Relaxed structures: WO2F2

Sheets with different numbers of (100) layers were taken from layered WO2F2, stacked as in the bulk. Indices refer to the conventional cell of the ordered crystal (Cc). Each sheet stands free in vacuum, and its atoms and in-plane lattice relaxed.

WO2F2 (Cc), relaxed in r2SCAN+rVV10 (VASP):
{"group": "Cc", "cell": {"a": 9.126, "b": 3.88, "c": 7.656, "beta": 114.78}, "sites": [["F", "4a", 0.2219, 0.0069, 0.58], ["F", "4a", 0.2781, 0.492, 0.8582], ["O", "4a", 0.0001, 0.0061, 0.2309], ["O", "4a", 0.5, 0.0102, 0.9816], ["W", "4a", 0.5, 0.4419, 0.5005]]}

WO2F2 (Cc), relaxed in rev-vdW-DF2 (VASP):
{"group": "Cc", "cell": {"a": 9.422, "b": 3.897, "c": 7.703, "beta": 114.08}, "sites": [["F", "4a", 0.215, 0.0074, 0.5765], ["F", "4a", 0.285, 0.4916, 0.8618], ["O", "4a", 0, 0.0054, 0.2307], ["O", "4a", 0.5, 0.0091, 0.9821], ["W", "4a", 0, 0.0551, 0]]}

A sheet of WO2F2 (Cc), 1 layer, relaxed in r2SCAN+rVV10 (VASP):
10
Lattice="7.6668 0 0 0 3.872 0 0 0 16.6991" pbc="T T F"
F 3.592 0.063 6.52
F 7.425 3.809 6.52
O 1.772 0.017 8.35
W 0.004 0.198 8.35
O 3.7 1.913 8.35
O 7.533 1.959 8.35
W 3.837 3.674 8.35
O 5.605 3.855 8.35
F 3.592 0.063 10.179
F 7.425 3.809 10.179

A sheet of WO2F2 (Cc), 1 layer, relaxed in rev-vdW-DF2 (VASP):
10
Lattice="7.7025 0 0 0 3.8864 0 0 0 16.6991" pbc="T T F"
F 3.612 0.058 6.506
F 7.463 3.828 6.506
O 1.779 0.016 8.35
W 7.701 0.192 8.35
O 3.717 1.919 8.35
O 7.568 1.967 8.35
W 3.849 3.694 8.35
O 5.63 3.87 8.35
F 3.612 0.058 10.194
F 7.463 3.828 10.194

A sheet of WO2F2 (Cc), 2 layers, relaxed in r2SCAN+rVV10 (VASP):
20
Lattice="7.6593 0 0 0 3.8754 0 0 0 21.0027" pbc="T T F"
F 3.593 0.047 6.571
F 7.423 3.828 6.571
O 1.772 0.02 8.399
W 0.006 0.212 8.399
O 3.695 1.905 8.397
O 7.525 1.97 8.397
W 3.835 3.663 8.399
O 5.601 3.856 8.399
F 3.591 0.04 10.24
F 7.421 3.836 10.24
F 1.674 1.904 10.763
F 5.504 1.971 10.763
O 1.777 0.035 12.607
W 5.747 1.723 12.604
O 7.513 1.915 12.603
O 3.683 1.96 12.603
W 1.917 2.153 12.604
O 5.607 3.84 12.607
F 1.674 1.894 14.432
F 5.504 1.981 14.432

A sheet of WO2F2 (Cc), 2 layers, relaxed in rev-vdW-DF2 (VASP):
20
Lattice="7.7004 0 0 0 3.8908 0 0 0 21.0027" pbc="T T F"
F 3.615 0.046 6.463
F 7.465 3.844 6.463
O 1.78 0.018 8.308
W 0.001 0.203 8.307
O 3.717 1.915 8.307
O 7.567 1.976 8.307
W 3.851 3.687 8.307
O 5.63 3.873 8.308
F 3.613 0.04 10.157
F 7.464 3.851 10.157
F 1.685 1.911 10.845
F 5.535 1.98 10.845
O 1.789 0.033 12.696
W 5.772 1.74 12.696
O 7.552 1.926 12.695
O 3.702 1.965 12.695
W 1.922 2.151 12.696
O 5.639 3.858 12.696
F 1.685 1.902 14.54
F 5.535 1.989 14.54
